Relaxed structures: NbNiAl2

Biaxial strain was applied to NbNiAl2 in the (001) plane. Positive strain is tensile. The atoms and the rest of the lattice relaxed, so that the only stress is the imposed one.

NbNiAl2 (I-4m2), -1.5% biaxial strain in the (001) plane, relaxed in PBEsol:
{"group": "I-4m2", "cell": {"a": 3.717, "c": 8.239}, "sites": [["Al", "2b", 0, 0, 0.5], ["Al", "2c", 0, 0.5, 0.25], ["Nb", "2a", 0, 0, 0], ["Ni", "2d", 0, 0.5, 0.75]]}

NbNiAl2 (I-4m2), +1.5% biaxial strain in the (001) plane, relaxed in PBEsol:
{"group": "I-4m2", "cell": {"a": 3.83, "c": 7.954}, "sites": [["Al", "2b", 0, 0, 0.5], ["Al", "2c", 0, 0.5, 0.25], ["Nb", "2a", 0, 0, 0], ["Ni", "2d", 0, 0.5, 0.75]]}

NbNiAl2 (I-4m2), +3% biaxial strain in the (001) plane, relaxed in PBEsol:
{"group": "I-4m2", "cell": {"a": 3.887, "c": 7.814}, "sites": [["Al", "2b", 0, 0, 0.5], ["Al", "2c", 0, 0.5, 0.25], ["Nb", "2a", 0, 0, 0], ["Ni", "2d", 0, 0.5, 0.75]]}

NbNiAl2 (I-4m2), +3% biaxial strain in the (001) plane, other dimensions held, relaxed in PBEsol:
{"group": "I-4m2", "cell": {"a": 3.887, "c": 8.095}, "sites": [["Al", "2b", 0, 0, 0.5], ["Al", "2c", 0, 0.5, 0.25], ["Nb", "2a", 0, 0, 0], ["Ni", "2d", 0, 0.5, 0.75]]}
